Trigonal BaSrAu2As2 from first principles

This crystal was built from SrAuP (P63/mmc) by replacing P by As, then making a 1 + 1 superlattice of Sr and Ba (0001) planes (on the ordered crystal's own axes).

Method
The geometry is from r2SCAN (VASP, 520 eV cutoff) under symmetry constraints. Single-point runs followed with RPA@r2SCAN (VASP). Values from PBEsol (GPAW) and the machine-learned potential MACE-MPA-0 follow a separate relaxation.

Computing times, on virtual CPUs of a shared AMD EPYC server
Method | k-points | One run
r2SCAN (VASP) | 7×7×3 | not given
PBEsol (GPAW) | 7×7×3 | 44 s on 2 CPUs
mBJ (VASP) | 7×7×3 | not given
HSE06 (VASP) | 4×4×2 | not given
M06-SX (VASP) | 4×4×2 | not given
RPA@r2SCAN (VASP) | n/a | not given
MACE-MPA-0 | n/a | under 1 s on 1 CPU
One run is the wall time to compute the 6-atom cell from scratch, at fixed geometry with those k-points, plus any analysis of its bands, orbitals and charges, which differs between methods. The RPA's time for a cell covers about twenty starts of its program, on the primitive cell and several k-meshes, which count as one run.

The RPA's numerical error is about 5 meV per atom in a crystal with a clear gap and 15 in one without, or at times three times that, so it doesn't resolve smaller differences. Optical values are for the mean permittivity over polarisations, from direct transitions, broadened by 0.1 eV or more, and lack excitons, local fields and phonons. They have a k-mesh of their own (12×12×6), which can leave them a few per cent off. Free electrons have Gaussian fillings of 0.2 eV here, and an assumed damping of 0.1 eV. In tests on known metals, the reflectance of orange or red light was typically 5 points off, but up to 30 in coloured ones such as copper and gold. In tests on known crystals, the index and extinction at 193 nm were typically 0.1 off, and at times 0.6.

Properties
Formation energy (eV/atom): r2SCAN gives −1.086, PBEsol gives −0.935, RPA@r2SCAN gives −1.006, MACE-MPA-0 gives −0.932
Volume per atom (Å³): r2SCAN gives 26.13, PBEsol gives 25.49, MACE-MPA-0 gives 26.79
Reflectance at 589 nm (%): r2SCAN gives 42.3, PBEsol gives 49.5
Refractive index at 589 nm: r2SCAN gives 4.02, PBEsol gives 3.94
Extinction coefficient at 193 nm: r2SCAN gives 1.49, PBEsol gives 1.67
Bulk modulus (GPa): PBEsol gives 62, MACE-MPA-0 gives 53
Shear modulus (GPa): PBEsol gives 36, MACE-MPA-0 gives 32
Debye temperature from elasticity (K): PBEsol gives 234, MACE-MPA-0 gives 221

It has no band gap in r2SCAN.

Stability
At 0 K, PBEsol finds no imaginary vibration at the zone centre.

Structure
The crystal is trigonal (P-3m1). Its primitive cell in POSCAR format:
BaSrAu2As2
1.0
4.5297 0 0
-2.2648 3.9228 0
0 0 8.8217
As Ba Sr Au
2 1 1 2
Direct
0.6667 0.3333 0.7414
0.3333 0.6667 0.2586
0 0 0
0 0 0.5
0.6667 0.3333 0.2647
0.3333 0.6667 0.7353